Orthorhombic Cu4Lu4Se7S from first principles

This crystal was derived from CuInS2 (P-4m2) by replacing 87.5% of the S by Se in an ordered pattern, then replacing In by Lu.

Method
We optimised the atoms and lattice with plane-wave r2SCAN in VASP, keeping the symmetry. We then ran the hybrid HSE06 (VASP) on the result.

Computing times, on virtual CPUs of a shared Intel Xeon server
Method | k-points | One run
r2SCAN (VASP) | 4×4×4 | not given
r2SCAN (GPAW) | 4×4×4 | 44 min on 8 CPUs
mBJ (VASP) | 4×4×4 | not given
Hartree-Fock (VASP) | 2×2×2 | not given
HSE06 (VASP) | 2×2×2 | not given
One run is the wall time to compute the 16-atom cell from scratch, at fixed geometry with those k-points, plus any analysis of its bands, orbitals and charges, which differs between methods.

The formation energy's elemental references include the S8 molecule.

Structure
The crystal is orthorhombic (Imm2). Its primitive cell in extended XYZ format, in Å:
16
Lattice="4.2401 -4.255 5.6251 4.2401 4.255 -5.6251 -4.2401 4.255 5.6251" pbc="T T T"
Se 2.12 0 1.242
Se 2.12 4.255 1.216
Se 2.12 0 6.804
Se 4.211 2.084 -1.228
Se -0.029 2.171 4.397
Se 4.269 2.171 4.397
Se 4.269 -2.171 4.397
S 6.36 0 1.259
Cu 4.138 4.255 -5.484
Cu 4.252 0 5.55
Cu 4.228 4.255 -0.075
Cu 4.342 0 0.141
Lu 6.36 2.121 -2.797
Lu 2.12 2.134 2.828
Lu 6.36 2.09 2.739
Lu 2.12 2.165 8.364

Stability
At 0 K, the machine-learned potential PET-MAD-S 1.6 finds it unstable, with imaginary vibration at the zone centre (down to 29i cm⁻¹).

Properties
Band gap (eV): r2SCAN gives 1.51, HSE06 gives 2.35
Formation energy (eV/atom): r2SCAN gives −1.192
Volume per atom (Å³): r2SCAN gives 25.37
Harmonic-mean electron mass (m_e): r2SCAN gives 0.274

In r2SCAN the gap is indirect; the valence edge is mainly Cu d and Se p. Hartree-Fock typically makes a semiconductor's gap 5.9 eV too wide. Hartree-Fock in the program VASP disagrees on the band gap, giving 8.93 eV. AK13 in the program VASP disagrees on the harmonic-mean electron mass, giving 0.398 m_e.